Monoclinic BaTi2GaO6 from first principles

BaTi2GaO6 was modelled from BaTi2AlO6 (Cm; itself made from LaAlO3 by substitution) by replacing Al by Ga.

The geometry is from r2SCAN (VASP, 520 eV cutoff) under symmetry constraints. Single-point runs followed with the hybrid HSE06 (VASP). Values from PBEsol (VASP) and the machine-learned potential SevenNet-l3i5 follow a separate relaxation.

Computing times, on virtual CPUs of a shared Intel Xeon server
Method | k-points | One run
r2SCAN (VASP) | 7×7×7 | not given
PBEsol (VASP) | 7×7×7 | not given
MS-PBEl (VASP) | 7×7×7 | not given
HSE06 (VASP) | 4×4×4 | not given
SevenNet-l3i5 | n/a | under 1 s on 1 CPU
PBEsol+DMFT (w2dynamics) | 8×8×8 | 15 min on 8 CPUs
One run is the wall time to compute the 10-atom cell from scratch, at fixed geometry with those k-points, plus any analysis of its bands, orbitals and charges, which differs between methods. DMFT's k-points and times are for primitive cells, which can have fewer atoms, and one run covers its bands and all the iterations of its loop.

The density of states is a broadened average over interpolated bands, and can be 20% or more from the value at the Fermi level itself. The spins were started parallel, and another order may lie lower.

Property | Method and value
Band gap (eV) | r2SCAN gives 0.19, HSE06 gives 1.49, PBEsol gives 0.00
Formation energy (eV/atom) | r2SCAN gives −2.844, PBEsol gives −2.677, SevenNet-l3i5 gives −2.546
Spin moment per atom (μB) | r2SCAN gives 0.10, HSE06 gives 0.10, PBEsol gives 0.07
Volume per atom (Å³) | r2SCAN gives 11.57, PBEsol gives 11.43, SevenNet-l3i5 gives 11.91
Bulk modulus (GPa) | SevenNet-l3i5 gives 114
Density of states at E_F (states/eV per atom) | PBEsol gives 0.33

The r2SCAN gap is so narrow that the bands may be crossed or inverted. Dynamical mean-field theory (PBEsol+DMFT in w2dynamics; U = 4.6 eV and J = 0.57 eV on Ti d; a static U of 8 eV on O p) describes the paramagnet at 600 K. Such results depend on U and J, and a gap is typically 0.6 eV off. The paramagnet is an insulator, whose states are 91% Ti d just below the gap and 86% just above. It has a gap of about 0.9 eV and unscreened d moments of up to 1.0 μB. These are doubtful, since the loop parted the Ti sites' d counts by 0.6 electrons, which may be an artefact of its fixed density.

At 0 K, SevenNet-l3i5 finds no imaginary vibration in a supercell of 80 atoms.

The crystal is monoclinic (Cm). Its primitive cell in extended XYZ format, in Å:
10
Lattice="2.695 -2.8533 3.7975 2.695 2.8533 3.7975 -5.3577 0 -0.0235" pbc="T T T"
O 1.568 1.63 4.247
O 1.568 -1.63 4.247
O -1.108 -1.204 3.315
O -1.108 1.204 3.315
O 2.98 0 5.653
O -3.623 0 1.846
Ga -2.692 0 -0.007
Ti 2.713 0 3.872
Ti -0.219 0 1.881
Ba 0.066 0 5.703